Relaxed structures: Nb3Pb

In Nb3Pb, every Pb atom was replaced by Al or Sn. Each began in the structure of Nb3Pb, and the atoms and the lattice relaxed within its symmetry.

Nb3Al (Pm-3n), held on the lattice of Nb3Pb, relaxed in r2SCAN (VASP):
{"group": "Pm-3n", "cell": {"a": 5.351}, "sites": [["Al", "2a", 0, 0, 0], ["Nb", "6c", 0, 0.5, 0.25]]}

Nb3Al (Pm-3n), held on the lattice of Nb3Pb, relaxed in PBEsol (Quantum ESPRESSO):
{"group": "Pm-3n", "cell": {"a": 5.303}, "sites": [["Al", "2a", 0, 0, 0], ["Nb", "6c", 0, 0.5, 0.25]]}
